Li5VO5 (C2/m)

Li5VO5 was derived from Li5NbO5 (C2/m) by replacing Nb by V.

The geometry is from HSE06 (420 eV cutoff) under symmetry constraints. Values from r2SCAN and the machine-learned potential PET-OMAD-S+D3(BJ) follow a separate relaxation.

Computing times, on virtual CPUs of a shared AMD EPYC server
Method | k-points | One run
HSE06 | 7×7×5 | 45 s on 2 CPUs
r2SCAN | 7×7×5 | 43 s on 1 CPU
r2SCAN+D3(BJ)-ATM | 7×7×5 | 19 s on 1 CPU
CAM-B3LYP | 4×4×3 | 34 s on 1 CPU
PET-OMAD-S+D3(BJ) | n/a | under 1 s on 1 CPU
One run is the wall time to compute the 11-atom cell from scratch, at fixed geometry with those k-points, plus any analysis of its bands, orbitals and charges, which differs between methods. Semilocal runs correct the energies, forces and stresses of CAM-B3LYP for a coarse k-mesh, and a single run's time leaves them out.

A machine-learned potential finds that this structure, once disturbed, distorts and gains at least 13 meV per atom.

Property | HSE06 | r2SCAN | PET-OMAD-S+D3(BJ)
Band gap (eV) | 2.87 | 1.72 | n/a
Formation energy (eV/atom) | −2.172 | −2.294 | n/a
Volume per atom (Å³) | 8.65 | 8.71 | 8.35
Bulk modulus (GPa) | n/a | n/a | 114
Shear modulus (GPa) | n/a | n/a | 74

In HSE06 the gap is indirect. CAM-B3LYP typically makes a semiconductor's gap 2.5 eV too wide. The hybrid CAM-B3LYP in a DFT program disagrees on the band gap, giving 5.93 eV.

At 0 K, PBEsol in a DFT program finds it unstable, with imaginary vibration at the zone centre (down to 409i cm⁻¹).

The crystal is monoclinic (C2/m). Its primitive cell in fractional coordinates:
a, b, c = 5.043, 5.043, 5.587 Å; α, β, γ = 107.3°, 107.3°, 45°
Li 0 0 0
Li 0.2961 0.2961 0.1684
Li 0.7039 0.7039 0.8316
Li 0.3142 0.3142 0.6342
Li 0.6858 0.6858 0.3658
O 0.5 0.5 0.5
O 0.1408 0.1408 0.3312
O 0.8592 0.8592 0.6688
O 0.1525 0.1525 0.8079
O 0.8475 0.8475 0.1921
V 0 0 0.5

V has 6 O at 1.85 to 1.93 Å.